Relaxed structures: CdS

The crystal structure of CdS was changed from wurtzite to zinc blende or rocksalt. The composition was held, and the atoms and the lattice relaxed within each structure's symmetry.

CdS (Fm-3m), relaxed in LDA (VASP):
{"group": "Fm-3m", "cell": {"a": 5.355}, "sites": [["Cd", "4a", 0, 0, 0], ["S", "4b", 0, 0, 0.5]]}

CdS (Fm-3m), relaxed in MS2 (VASP):
{"group": "Fm-3m", "cell": {"a": 5.448}, "sites": [["Cd", "4a", 0, 0, 0], ["S", "4b", 0, 0, 0.5]]}
